Relaxed structures: Li3Sb

One point defect at a time was put into Li3Sb: Li-on-Sb antisite; Sb interstitial; O interstitial. The perfect cell has 24 atoms. Its lattice was held, and the atoms relaxed.

A neutral Li-on-Sb antisite in Li3Sb (P63/mmc), 24-atom cell, spin-polarized, relaxed in PBEsol (VASP):
{"group": "P-62m", "cell": {"a": 8.041, "c": 8.258}, "sites": [["Li", "1a", 0, 0, 0], ["Li", "2e", 0, 0, 0.3408], ["Li", "3f", 0, 0.6705, 0], ["Li", "3g", 0, 0.6671, 0.5], ["Li", "4h", "1/3", "2/3", 0.339], ["Li", "6i", 0, 0.3527, 0.169], ["Sb", "2c", "1/3", "2/3", 0], ["Sb", "3g", 0, 0.3337, 0.5]]}

A neutral Li-on-Sb antisite in Li3Sb (P63/mmc), 24-atom cell, spin-polarized, relaxed in WC (SIESTA):
{"group": "P-62m", "cell": {"a": 8.115, "c": 8.346}, "sites": [["Li", "1a", 0, 0, 0], ["Li", "2e", 0, 0, 0.3394], ["Li", "3f", 0, 0.6716, 0], ["Li", "3g", 0, 0.6673, 0.5], ["Li", "4h", "1/3", "2/3", 0.3383], ["Li", "6i", 0, 0.3481, 0.1687], ["Sb", "2c", "1/3", "2/3", 0], ["Sb", "3g", 0, 0.334, 0.5]]}

A neutral Sb interstitial in Li3Sb (P63/mmc), 24-atom cell, relaxed in PBEsol (VASP):
25
Lattice="6.9641 4.0207 0 0 -8.0414 0 0 0 -8.2582" pbc="T T T"
Li 4.696 -2.78 -7.527
Li 6.904 1.436 -7.527
Li 2.245 -4.43 -7.45
Li 4.25 0.139 -7.45
Sb 2.363 -1.85 -6.194
Sb 6.544 -1.049 -6.194
Li 0.461 0.266 -6.196
Sb 4.807 2.775 -6.194
Li 2.246 -4.428 -4.935
Li 4.697 -2.78 -4.861
Li 4.252 0.138 -4.935
Li 6.904 1.437 -4.861
Li 2.22 -1.588 -3.475
Li 6.698 -1.304 -3.475
Sb 2.164 1.25 -3.501
Li 4.69 2.708 -3.454
Li 2.204 -4.334 -2.064
Sb 4.504 -2.737 -2.065
Li 0.039 0.022 -2.065
Li 4.312 0.055 -2.064
Sb 6.846 1.249 -2.065
Li 2.219 -1.589 -0.654
Li 6.698 -1.304 -0.654
Li 4.69 2.708 -0.676
Sb 2.164 1.249 -0.628

A neutral Sb interstitial in Li3Sb (P63/mmc), 24-atom cell, relaxed in WC (SIESTA):
25
Lattice="7.0282 4.0577 0 0 -8.1154 0 0 0 -8.346" pbc="T T T"
Li 4.74 -2.809 -7.612
Li 6.966 1.452 -7.612
Li 2.269 -4.455 -7.545
Li 4.305 0.135 -7.545
Sb 2.387 -1.868 -6.26
Sb 6.604 -1.056 -6.26
Li 0.466 0.269 -6.259
Sb 4.855 2.803 -6.26
Li 2.269 -4.454 -4.973
Li 4.305 0.135 -4.973
Li 4.74 -2.809 -4.907
Li 6.966 1.452 -4.907
Li 2.244 -1.601 -3.513
Li 6.763 -1.314 -3.513
Sb 2.183 1.26 -3.54
Li 4.718 2.724 -3.49
Li 2.223 -4.369 -2.086
Sb 4.538 -2.761 -2.087
Li 0.026 0.015 -2.087
Li 4.356 0.052 -2.086
Sb 6.906 1.253 -2.087
Li 2.244 -1.602 -0.66
Li 6.763 -1.314 -0.66
Li 4.718 2.724 -0.683
Sb 2.183 1.26 -0.633

A neutral O interstitial in Li3Sb (P63/mmc), 24-atom cell, relaxed in PBEsol (VASP):
25
Lattice="6.9641 4.0207 0 0 -8.0414 0 0 0 -8.2582" pbc="T T T"
Li 6.955 1.63 -7.636
Li 4.438 -2.653 -7.516
Li 2.508 1.368 -7.516
Sb 6.955 -1.26 -6.323
Sb 2.277 -1.331 -6.228
Sb 4.669 2.69 -6.228
Li 6.955 -3.974 -6.08
Li 2.386 -4 -5.853
Li 4.559 0.021 -5.853
Li 6.955 1.413 -4.889
Li 1.922 -6.845 -4.732
Li 5.024 -2.825 -4.732
O 6.955 -2.682 -4.717
Li 2.478 -1.49 -3.414
Li 4.468 2.531 -3.414
Li 6.955 -1.326 -3.332
Li 6.955 -3.926 -3.108
Sb 6.955 1.402 -2.143
Sb 4.568 -2.772 -2.02
Sb 2.377 1.249 -2.02
Li 2.215 -4.105 -1.717
Li 4.73 -0.084 -1.717
Li 4.748 -5.288 -0.79
Li 2.198 -1.267 -0.79
Li 6.955 -2.288 -0.695

A neutral O interstitial in Li3Sb (P63/mmc), 24-atom cell, relaxed in WC (SIESTA):
25
Lattice="7.0282 4.0577 0 0 -8.1154 0 0 0 -8.346" pbc="T T T"
Li 7.019 1.631 -7.71
Li 4.48 -2.668 -7.6
Li 2.53 1.39 -7.6
Sb 7.019 -1.253 -6.422
Sb 2.299 -1.339 -6.283
Sb 4.71 2.718 -6.283
Li 7.019 -4.005 -6.146
Li 2.405 -4.033 -5.926
Li 4.605 0.024 -5.926
Li 7.019 1.438 -4.931
Li 1.948 -6.899 -4.779
Li 5.061 -2.841 -4.779
O 7.019 -2.706 -4.765
Li 2.509 -1.511 -3.45
Li 4.5 2.546 -3.45
Li 7.019 -1.331 -3.384
Li 7.019 -3.986 -3.151
Sb 7.019 1.406 -2.16
Sb 4.61 -2.803 -2.04
Sb 2.399 1.255 -2.04
Li 2.235 -4.151 -1.723
Li 4.775 -0.093 -1.723
Li 4.799 -5.332 -0.788
Li 2.211 -1.275 -0.788
Li 7.019 -2.321 -0.715
